Relaxed structures: CrSb3S8

In CrSb3S8, a fraction x of the S atoms was replaced by Se. Every composition used one cell of 12 atoms with 8 of these sites, and the atoms and the lattice relaxed.

CrSb3S8 (R-3m), spin-polarized, relaxed in rev-vdW-DF2 (VASP):
{"group": "R-3m", "cell": {"a": 7.286, "c": 17.449}, "sites": [["Cr", "3a", 0, 0, 0], ["S", "6c", 0, 0, 0.2428], ["S", "18h", 0.0294, 0.5147, 0.7466], ["Sb", "9e", 0, 0.5, 0]]}

CrSb3SeS7 (R3m), spin-polarized, relaxed in rev-vdW-DF2 (VASP):
{"group": "R3m", "cell": {"a": 7.315, "c": 17.692}, "sites": [["Cr", "3a", 0, 0, 0.0008], ["S", "3a", 0, 0, 0.7569], ["S", "9b", 0.0294, 0.5147, 0.7463], ["S", "9b", 0.1806, 0.3612, 0.5889], ["Sb", "9b", 0.1672, 0.3343, 0.334], ["Se", "3a", 0, 0, 0.2347]]}

CrSb3Se4S4 (C2/m), spin-polarized, relaxed in rev-vdW-DF2 (VASP):
{"group": "C2/m", "cell": {"a": 12.67, "b": 7.413, "c": 7.451, "beta": 124.86}, "sites": [["Cr", "2a", 0, 0, 0], ["S", "8j", 0.0009, 0.2269, 0.7747], ["Sb", "2b", 0, 0.5, 0], ["Sb", "4f", 0.25, 0.25, 0.5], ["Se", "4i", 0.233, 0, 0.7569], ["Se", "4i", 0.2432, 0, 0.2243]]}

CrSb3Se6S2 (C2/m), spin-polarized, relaxed in rev-vdW-DF2 (VASP):
{"group": "C2/m", "cell": {"a": 12.839, "b": 7.561, "c": 7.407, "beta": 124.55}, "sites": [["Cr", "2a", 0, 0, 0], ["S", "4i", 0.2246, 0, 0.228], ["Sb", "2b", 0, 0.5, 0], ["Sb", "4f", 0.25, 0.25, 0.5], ["Se", "4i", 0.2395, 0, 0.7652], ["Se", "8j", 0.0097, 0.2302, 0.7629]]}

CrSb3Se8 (R-3m), spin-polarized, relaxed in rev-vdW-DF2 (VASP):
{"group": "R-3m", "cell": {"a": 7.624, "c": 18.163}, "sites": [["Cr", "3a", 0, 0, 0], ["Sb", "9e", 0, 0.5, 0], ["Se", "6c", 0, 0, 0.2394], ["Se", "18h", 0.0291, 0.5146, 0.7504]]}
